Computed properties of Cu3PO4 (P-43m)

Cu3PO4 was built from Cu3PSe4 (P-43m) by replacing Se by O.

Method
The geometry is from r2SCAN (500 eV cutoff) under symmetry constraints. Values from PBEsol and the machine-learned potential PET-OMat-S follow a separate relaxation.

Computing times, on virtual CPUs of a shared AMD EPYC server
Method | k-points | One run
r2SCAN | 9×9×9 | 46 s on 1 CPU
PBEsol | 9×9×9 | 21 s on 1 CPU
HSE06 | 7×7×7 | 54 s on 4 CPUs
PET-OMat-S | n/a | under 1 s on 1 CPU
One run is the wall time to compute the 8-atom cell from scratch, at fixed geometry with those k-points, plus any analysis of its bands, orbitals and charges, which differs between methods.

A machine-learned potential finds that this structure, once disturbed, distorts and gains at least 54 meV per atom. The formation energy's elemental references include orthorhombic P. The density of states is a broadened average over interpolated bands, and can be 20% or more from the value at the Fermi level itself.

Properties
Formation energy (eV/atom): r2SCAN gives −1.183, PBEsol gives −1.055
Volume per atom (Å³): r2SCAN gives 11.17, PBEsol gives 10.99, PET-OMat-S gives 11.55
Density of states at E_F (states/eV per atom): r2SCAN gives 0.21, PBEsol gives 0.26
Highest phonon at Γ (cm⁻¹): PBEsol gives 936, PET-OMat-S gives 914

It has no band gap in r2SCAN, and the states at the Fermi level are mainly Cu d.

Stability
At 0 K, PBEsol finds it unstable, with imaginary vibration at the zone centre (down to 119i cm⁻¹).

Structure
Cubic, P-43m (No. 215), with a = 4.471 Å
P 1a (0, 0, 0)
Cu 3c (0, 1/2, 1/2)
O 4e (0.200, 0.200, 0.200)